Relaxed structures: TaTi

Biaxial strain was applied to TaTi in the (100) plane. Positive strain is tensile. The atoms and the rest of the lattice relaxed, so that the only stress is the imposed one.

TaTi (P4/nmm), relaxed in r2SCAN (VASP):
{"group": "P4/nmm", "origin": 2, "cell": {"a": 3.307, "c": 6.466}, "sites": [["Ta", "2c", 0.25, 0.25, 0.8791], ["Ti", "2c", 0.25, 0.25, 0.3677]]}

TaTi (P4/nmm), relaxed in PBEsol (VASP):
{"group": "P4/nmm", "origin": 2, "cell": {"a": 3.266, "c": 6.417}, "sites": [["Ta", "2c", 0.25, 0.25, 0.8766], ["Ti", "2c", 0.25, 0.25, 0.3694]]}

TaTi (P4/nmm), relaxed in BEEF-vdW (VASP):
{"group": "P4/nmm", "origin": 2, "cell": {"a": 3.313, "c": 6.477}, "sites": [["Ta", "2c", 0.25, 0.25, 0.8761], ["Ti", "2c", 0.25, 0.25, 0.3705]]}

TaTi (P4/nmm), relaxed in WC (Quantum ESPRESSO):
{"group": "P4/nmm", "origin": 2, "cell": {"a": 3.273, "c": 6.42}, "sites": [["Ta", "2c", 0.25, 0.25, 0.8765], ["Ti", "2c", 0.25, 0.25, 0.3697]]}

TaTi (P4/nmm), relaxed in SCAN (VASP):
{"group": "P4/nmm", "origin": 2, "cell": {"a": 3.265, "c": 6.48}, "sites": [["Ta", "2c", 0.25, 0.25, 0.8814], ["Ti", "2c", 0.25, 0.25, 0.3666]]}

TaTi (P4/nmm), -3% biaxial strain in the (100) plane, relaxed in r2SCAN (VASP):
{"group": "Pmmn", "origin": 2, "cell": {"a": 3.208, "b": 3.453, "c": 6.274}, "sites": [["Ta", "2a", 0.25, 0.25, 0.8756], ["Ti", "2a", 0.25, 0.25, 0.3719]]}

TaTi (P4/nmm), -3% biaxial strain in the (100) plane, relaxed in PBEsol (VASP):
{"group": "Pmmn", "origin": 2, "cell": {"a": 3.167, "b": 3.409, "c": 6.225}, "sites": [["Ta", "2a", 0.25, 0.25, 0.874], ["Ti", "2a", 0.25, 0.25, 0.3731]]}

TaTi (P4/nmm), -3% biaxial strain in the (100) plane, relaxed in BEEF-vdW (VASP):
{"group": "Pmmn", "origin": 2, "cell": {"a": 3.214, "b": 3.466, "c": 6.283}, "sites": [["Ta", "2a", 0.25, 0.25, 0.8735], ["Ti", "2a", 0.25, 0.25, 0.3742]]}

TaTi (P4/nmm), -3% biaxial strain in the (100) plane, relaxed in SCAN (VASP):
{"group": "Pmmn", "origin": 2, "cell": {"a": 3.167, "b": 3.395, "c": 6.286}, "sites": [["Ta", "2a", 0.25, 0.25, 0.8776], ["Ti", "2a", 0.25, 0.25, 0.37]]}

TaTi (P4/nmm), -1.5% biaxial strain in the (100) plane, relaxed in r2SCAN (VASP):
{"group": "Pmmn", "origin": 2, "cell": {"a": 3.258, "b": 3.37, "c": 6.371}, "sites": [["Ta", "2a", 0.25, 0.25, 0.8776], ["Ti", "2a", 0.25, 0.25, 0.3694]]}

TaTi (P4/nmm), -1.5% biaxial strain in the (100) plane, relaxed in PBEsol (VASP):
{"group": "Pmmn", "origin": 2, "cell": {"a": 3.216, "b": 3.328, "c": 6.321}, "sites": [["Ta", "2a", 0.25, 0.25, 0.8756], ["Ti", "2a", 0.25, 0.25, 0.371]]}

TaTi (P4/nmm), -1.5% biaxial strain in the (100) plane, relaxed in BEEF-vdW (VASP):
{"group": "Pmmn", "origin": 2, "cell": {"a": 3.264, "b": 3.381, "c": 6.38}, "sites": [["Ta", "2a", 0.25, 0.25, 0.8751], ["Ti", "2a", 0.25, 0.25, 0.3721]]}

TaTi (P4/nmm), -1.5% biaxial strain in the (100) plane, relaxed in SCAN (VASP):
{"group": "Pmmn", "origin": 2, "cell": {"a": 3.216, "b": 3.33, "c": 6.383}, "sites": [["Ta", "2a", 0.25, 0.25, 0.8797], ["Ti", "2a", 0.25, 0.25, 0.3675]]}

TaTi (P4/nmm), +1.5% biaxial strain in the (100) plane, relaxed in r2SCAN (VASP):
{"group": "Pmmn", "origin": 2, "cell": {"a": 3.246, "b": 3.357, "c": 6.565}, "sites": [["Ta", "2a", 0.25, 0.25, 0.6207], ["Ti", "2a", 0.25, 0.25, 0.1333]]}

TaTi (P4/nmm), +1.5% biaxial strain in the (100) plane, relaxed in PBEsol (VASP):
{"group": "Pmmn", "origin": 2, "cell": {"a": 3.209, "b": 3.314, "c": 6.513}, "sites": [["Ta", "2a", 0.25, 0.25, 0.6229], ["Ti", "2a", 0.25, 0.25, 0.1317]]}

TaTi (P4/nmm), +1.5% biaxial strain in the (100) plane, relaxed in BEEF-vdW (VASP):
{"group": "Pmmn", "origin": 2, "cell": {"a": 3.251, "b": 3.363, "c": 6.575}, "sites": [["Ta", "2a", 0.25, 0.25, 0.6236], ["Ti", "2a", 0.25, 0.25, 0.1304]]}

TaTi (P4/nmm), +1.5% biaxial strain in the (100) plane, relaxed in SCAN (VASP):
{"group": "Pmmn", "origin": 2, "cell": {"a": 3.21, "b": 3.314, "c": 6.577}, "sites": [["Ta", "2a", 0.25, 0.25, 0.6181], ["Ti", "2a", 0.25, 0.25, 0.1344]]}

TaTi (P4/nmm), +3% biaxial strain in the (100) plane, relaxed in r2SCAN (VASP):
{"group": "Pmmn", "origin": 2, "cell": {"a": 3.184, "b": 3.406, "c": 6.662}, "sites": [["Ta", "2a", 0.25, 0.25, 0.6213], ["Ti", "2a", 0.25, 0.25, 0.1333]]}

TaTi (P4/nmm), +3% biaxial strain in the (100) plane, relaxed in PBEsol (VASP):
{"group": "Pmmn", "origin": 2, "cell": {"a": 3.149, "b": 3.363, "c": 6.61}, "sites": [["Ta", "2a", 0.25, 0.25, 0.623], ["Ti", "2a", 0.25, 0.25, 0.1322]]}

TaTi (P4/nmm), +3% biaxial strain in the (100) plane, relaxed in BEEF-vdW (VASP):
{"group": "Pmmn", "origin": 2, "cell": {"a": 3.183, "b": 3.413, "c": 6.672}, "sites": [["Ta", "2a", 0.25, 0.25, 0.6241], ["Ti", "2a", 0.25, 0.25, 0.1304]]}

TaTi (P4/nmm), +3% biaxial strain in the (100) plane, relaxed in WC (Quantum ESPRESSO):
{"group": "Pmmn", "origin": 2, "cell": {"a": 3.152, "b": 3.371, "c": 6.612}, "sites": [["Ta", "2a", 0.25, 0.25, 0.6233], ["Ti", "2a", 0.25, 0.25, 0.1317]]}

TaTi (P4/nmm), +3% biaxial strain in the (100) plane, relaxed in SCAN (VASP):
{"group": "Pmmn", "origin": 2, "cell": {"a": 3.156, "b": 3.363, "c": 6.674}, "sites": [["Ta", "2a", 0.25, 0.25, 0.6181], ["Ti", "2a", 0.25, 0.25, 0.1361]]}

TaTi (P4/nmm), +3% biaxial strain in the (100) plane, other dimensions held, relaxed in r2SCAN (VASP):
{"group": "Pmmn", "origin": 2, "cell": {"a": 3.307, "b": 3.406, "c": 6.662}, "sites": [["Ta", "2a", 0.25, 0.25, 0.6176], ["Ti", "2a", 0.25, 0.25, 0.1368]]}

TaTi (P4/nmm), +3% biaxial strain in the (100) plane, other dimensions held, relaxed in PBEsol (VASP):
{"group": "Pmmn", "origin": 2, "cell": {"a": 3.265, "b": 3.363, "c": 6.61}, "sites": [["Ta", "2a", 0.25, 0.25, 0.62], ["Ti", "2a", 0.25, 0.25, 0.1351]]}

TaTi (P4/nmm), +3% biaxial strain in the (100) plane, other dimensions held, relaxed in BEEF-vdW (VASP):
{"group": "Pmmn", "origin": 2, "cell": {"a": 3.313, "b": 3.413, "c": 6.672}, "sites": [["Ta", "2a", 0.25, 0.25, 0.6205], ["Ti", "2a", 0.25, 0.25, 0.134]]}

TaTi (P4/nmm), +3% biaxial strain in the (100) plane, other dimensions held, relaxed in SCAN (VASP):
{"group": "Pmmn", "origin": 2, "cell": {"a": 3.265, "b": 3.363, "c": 6.674}, "sites": [["Ta", "2a", 0.25, 0.25, 0.6156], ["Ti", "2a", 0.25, 0.25, 0.1373]]}
